LaGa3B4O12 (R32)

LaGa3B4O12 was modelled from LaSc3B4O12 (R32) by replacing Sc by Ga.

How was it computed?
Quantum ESPRESSO relaxed the cell in PBE, with GBRV 1.5 ultrasoft PBE pseudopotentials, cutoffs of 50 Ry for the orbitals and 400 Ry for the density, and Gaussian smearing of 0.02 eV. That geometry also served for the hybrid HSE06 (VASP). A copy was also relaxed with the machine-learned potential SevenNet-l3i5.

Computing times, on virtual CPUs of a shared server
Method | k-points | One run
PBE (Quantum ESPRESSO) | 4×4×4 | 3 min on 6 CPUs
HSE06 (VASP) | 2×2×2 | not given
SevenNet-l3i5 | n/a | 2.1 s on 1 CPU
One run is the wall time to compute the 20-atom cell from scratch, at fixed geometry with those k-points, plus any analysis of its bands, orbitals and charges, which differs between methods.

Where are the atoms?
The crystal is trigonal, R32 (No. 155, hexagonal axes), with a = 9.620 Å, c = 7.677 Å. Its sites are B 3a (0, 0, 0), 9d (0, 0.5554, 0); O 9d (0, 0.1450, 0), 9d (0, 0.4101, 0), 18f (0.2159, 0.1888, 0.311); Ga 9e (0, 0.4486, 1/2); La 3b (0, 0, 1/2). La has 6 O at 2.44 Å; Ga has 6 O at 1.95 to 2.06 Å; B has 3 O at 1.37 to 1.40 Å.

What does the calculation predict?
Property | PBE | HSE06 | SevenNet-l3i5
Band gap (eV) | 4.27 | 6.19 | n/a
Formation energy (eV/atom) | −2.352 | n/a | −2.366
Volume per atom (Å³) | 10.26 | n/a | 10.25
Bulk modulus (GPa) | n/a | n/a | 163

In PBE the gap is indirect; the valence edge is mainly O p; the conduction edge is mainly Ga s and O s.

What is known of its stability?
At 0 K, SevenNet-l3i5 finds no imaginary vibration at the zone centre.